Hexagonal Nb4Ga3 from first principles

This crystal was derived from Nb4Al3 (P6/mmm) by replacing Al by Ga.

Structure relaxed by PBEsol in the program VASP. Relaxed separately: the hybrid HSE06 (VASP), the machine-learned potential PET-OMAD-S and r2SCAN (VASP).

Computing times, on virtual CPUs of a shared Intel Xeon server
Method | k-points | One run
PBEsol (VASP) | 8×8×7 | 1.7 min on 1 CPU
r2SCAN (VASP) | 8×8×7 | 3.7 min on 2 CPUs
mBEEF (VASP) | 8×8×7 | 2.8 min on 4 CPUs
HSE12 (VASP) | 6×6×6 | 17 min on 16 CPUs
HSE06 (VASP) | 6×6×6 | 16 min on 16 CPUs
RPA@r2SCAN (VASP) | n/a | 3.2 h on 16 CPUs
PET-OMAD-S | n/a | under 1 s on 1 CPU
One run is the wall time to compute the 7-atom cell from scratch, at fixed geometry with those k-points, plus any analysis of its bands, orbitals and charges, which differs between methods. HSE12 (VASP) takes its exact exchange from every second k-point along each axis. HSE06 (VASP) takes its exact exchange from every second k-point along each axis. The RPA's time for a cell covers about twenty starts of its program, on the primitive cell and several k-meshes, which count as one run.

HSE06 tends to make a metal's bands too wide and its moments too large, so a GGA is often nearer to measurement. The density of states is a broadened average over interpolated bands, and can be 20% or more from the value at the Fermi level itself.

Formation energy (eV/atom): PBEsol gives −0.284, HSE06 gives −0.339, PET-OMAD-S gives −0.294, r2SCAN gives −0.312
Volume per atom (Å³): PBEsol gives 16.07, HSE06 gives 16.28, PET-OMAD-S gives 16.13, r2SCAN gives 16.39
Bulk modulus (GPa): PBEsol gives 175, PET-OMAD-S gives 154, r2SCAN gives 171
Density of states at E_F (states/eV per atom): PBEsol gives 0.84, HSE06 gives 0.47, r2SCAN gives 0.76
Shear modulus (GPa): PBEsol gives 79, PET-OMAD-S gives 72, r2SCAN gives 78
Debye temperature from elasticity (K): PBEsol gives 399, PET-OMAD-S gives 382, r2SCAN gives 399
Highest phonon at Γ (cm⁻¹): PBEsol gives 302, PET-OMAD-S gives 283

It has no band gap in PBEsol, and the states at the Fermi level are mainly Nb d. It has none in HSE12 or HSE06 either.

At 0 K, PBEsol finds no imaginary vibration at the zone centre. The RPA's numerical error is about 5 meV per atom in a crystal with a clear gap and 15 in one without, or at times three times that, so it doesn't resolve smaller differences. In RPA@r2SCAN (VASP), at the PBEsol geometry and so with some strain energy, this crystal's formation energy from the elements is −0.300 eV/atom.

data_Nb4Ga3
_symmetry_space_group_name_H-M 'P6/mmm'
_symmetry_Int_Tables_number 191
_cell_length_a 5.1
_cell_length_b 5.1
_cell_length_c 4.993
_cell_angle_alpha 90
_cell_angle_beta 90
_cell_angle_gamma 120
loop_
_atom_site_label
_atom_site_fract_x
_atom_site_fract_y
_atom_site_fract_z
Ga1 0 0.5 0.5
Nb1 0.3333 0.6667 0
Nb2 0 0 0.2369